Relaxed structures: CoPS3

Sheets with different numbers of (001) layers were taken from layered CoPS3, stacked as in the bulk. Indices refer to the conventional cell of the ordered crystal (C2/m). Each sheet stands free in vacuum, and its atoms and in-plane lattice relaxed.

A sheet of CoPS3 (C2/m), 1 layer, unstable to distortion according to a learned potential, relaxed in r2SCAN+rVV10 (VASP):
10
Lattice="5.7281 -0.0097 0 -2.8556 4.9656 0 0 0 15.7416" pbc="T T F"
S 0.55 0.948 6.463
S 3.416 2.372 6.463
S 0.36 4.143 6.463
P 2.399 4.14 6.775
Co 2.394 0.832 7.871
Co -0.468 2.491 7.871
P 2.399 4.14 8.966
S 4.238 0.942 9.279
S 1.377 2.375 9.279
S -1.289 4.146 9.279

A sheet of CoPS3 (C2/m), 1 layer, unstable to distortion according to a learned potential, relaxed in rev-vdW-DF2 (VASP):
10
Lattice="5.7644 -0.0098 0 -2.8737 4.9971 0 0 0 15.7416" pbc="T T F"
S 0.576 0.994 6.492
S 3.46 2.347 6.492
S 0.317 4.169 6.492
P 2.415 4.166 6.757
Co 2.409 0.838 7.871
Co -0.47 2.507 7.871
P 2.415 4.166 8.985
S 4.242 0.987 9.25
S 1.363 2.351 9.25
S -1.252 4.172 9.25

A sheet of CoPS3 (C2/m), 2 layers, relaxed in r2SCAN+rVV10 (VASP):
20
Lattice="5.794 0.0002 0 -2.8797 5.0277 0 0 0 21.716" pbc="T T F"
S 0.331 0.572 6.418
S 3.236 2.231 6.416
S 0.327 3.916 6.416
P 2.269 3.915 7.085
Co 2.26 0.563 7.748
Co -0.635 2.241 7.748
S 4.002 0.906 9.085
S 1.097 1.893 9.08
S -1.203 3.923 9.085
P 2.271 3.918 9.313
P 1.637 2.825 12.403
S 2.786 0.809 12.631
S -0.683 2.82 12.631
S 2.811 4.85 12.636
Co 4.528 1.152 13.969
Co -1.251 4.502 13.969
P 1.639 2.828 14.631
S 0.663 1.144 15.298
S 3.581 2.827 15.3
S 0.673 4.512 15.3

A sheet of CoPS3 (C2/m), 2 layers, relaxed in rev-vdW-DF2 (VASP):
20
Lattice="5.8089 -0.0011 0 -2.8883 5.04 0 0 0 21.716" pbc="T T F"
S 0.347 0.599 6.463
S 3.258 2.227 6.462
S 0.313 3.934 6.462
P 2.28 3.933 7.135
Co 2.271 0.573 7.78
Co -0.632 2.255 7.78
S 4.005 0.935 9.124
S 1.095 1.889 9.116
S -1.179 3.94 9.124
P 2.28 3.934 9.378
P 1.637 2.823 12.338
S 2.8 0.783 12.592
S -0.713 2.819 12.592
S 2.822 4.869 12.6
Co 4.534 1.145 13.936
Co -1.26 4.504 13.936
P 1.637 2.825 14.581
S 0.649 1.12 15.253
S 3.604 2.824 15.254
S 0.659 4.531 15.254
